Relaxed structures: HfTiN2O

In HfTiN2O, every Hf atom was replaced by Si or Ge. Each began in the structure of HfTiN2O, and the atoms and the lattice relaxed within its symmetry.

HfTiN2O (I4mm), relaxed in AM05 (VASP):
{"group": "I4mm", "cell": {"a": 3.866, "c": 10.367}, "sites": [["Hf", "2a", 0, 0, 0.9968], ["N", "4b", 0, 0.5, 0.073], ["O", "2a", 0, 0, 0.808], ["Ti", "2a", 0, 0, 0.6356]]}

HfTiN2O (I4mm), relaxed in r2SCAN+rVV10 (VASP):
{"group": "I4mm", "cell": {"a": 3.875, "c": 10.386}, "sites": [["Hf", "2a", 0, 0, 0.9965], ["N", "4b", 0, 0.5, 0.0729], ["O", "2a", 0, 0, 0.8083], ["Ti", "2a", 0, 0, 0.6358]]}

SiTiN2O (I4mm), unstable to distortion according to a learned potential, relaxed in PBEsol (GPAW):
{"group": "I4mm", "cell": {"a": 3.572, "c": 9.714}, "sites": [["N", "4b", 0, 0.5, 0.0563], ["O", "2a", 0, 0, 0.8298], ["Si", "2a", 0, 0, 0.9996], ["Ti", "2a", 0, 0, 0.6443]]}

SiTiN2O (I4mm), unstable to distortion according to a learned potential, relaxed in AM05 (VASP):
{"group": "I4mm", "cell": {"a": 3.565, "c": 9.71}, "sites": [["N", "4b", 0, 0.5, 0.056], ["O", "2a", 0, 0, 0.8304], ["Si", "2a", 0, 0, 0.9994], ["Ti", "2a", 0, 0, 0.6446]]}

SiTiN2O (I4mm), unstable to distortion according to a learned potential, relaxed in r2SCAN+rVV10 (VASP):
{"group": "I4mm", "cell": {"a": 3.563, "c": 9.702}, "sites": [["N", "4b", 0, 0.5, 0.0557], ["O", "2a", 0, 0, 0.8311], ["Si", "2a", 0, 0, 0.9992], ["Ti", "2a", 0, 0, 0.6446]]}

GeTiN2O (I4mm), unstable to distortion according to a learned potential, relaxed in PBEsol (GPAW):
{"group": "I4mm", "cell": {"a": 3.708, "c": 10.019}, "sites": [["Ge", "2a", 0, 0, 0.9979], ["N", "4b", 0, 0.5, 0.0632], ["O", "2a", 0, 0, 0.8199], ["Ti", "2a", 0, 0, 0.6421]]}

GeTiN2O (I4mm), unstable to distortion according to a learned potential, relaxed in AM05 (VASP):
{"group": "I4mm", "cell": {"a": 3.716, "c": 10.045}, "sites": [["Ge", "2a", 0, 0, 0.0066], ["N", "4b", 0, 0.5, 0.0724], ["O", "2a", 0, 0, 0.8281], ["Ti", "2a", 0, 0, 0.6509]]}

GeTiN2O (I4mm), unstable to distortion according to a learned potential, relaxed in r2SCAN+rVV10 (VASP):
{"group": "I4mm", "cell": {"a": 3.709, "c": 10.001}, "sites": [["Ge", "2a", 0, 0, 0.007], ["N", "4b", 0, 0.5, 0.0716], ["O", "2a", 0, 0, 0.8295], ["Ti", "2a", 0, 0, 0.6507]]}

GeTiN2O (I4mm), held on the lattice of HfTiN2O, relaxed in r2SCAN (our DFT code):
{"group": "I4mm", "cell": {"a": 3.883, "c": 10.403}, "sites": [["Ge", "2a", 0, 0, 0.9955], ["N", "4b", 0, 0.5, 0.0644], ["O", "2a", 0, 0, 0.8194], ["Ti", "2a", 0, 0, 0.6427]]}

GeTiN2O (I4mm), held on the lattice of HfTiN2O, relaxed in PBEsol (GPAW):
{"group": "I4mm", "cell": {"a": 3.876, "c": 10.397}, "sites": [["Ge", "2a", 0, 0, 0.005], ["N", "4b", 0, 0.5, 0.0737], ["O", "2a", 0, 0, 0.8267], ["Ti", "2a", 0, 0, 0.6514]]}

GeTiN2O (I4mm), held on the lattice of HfTiN2O, relaxed in AM05 (VASP):
{"group": "I4mm", "cell": {"a": 3.866, "c": 10.367}, "sites": [["Ge", "2a", 0, 0, 0.0053], ["N", "4b", 0, 0.5, 0.0738], ["O", "2a", 0, 0, 0.8263], ["Ti", "2a", 0, 0, 0.6512]]}

GeTiN2O (I4mm), held on the lattice of HfTiN2O, relaxed in r2SCAN+rVV10 (VASP):
{"group": "I4mm", "cell": {"a": 3.875, "c": 10.385}, "sites": [["Ge", "2a", 0, 0, 0.005], ["N", "4b", 0, 0.5, 0.0731], ["O", "2a", 0, 0, 0.8281], ["Ti", "2a", 0, 0, 0.6512]]}
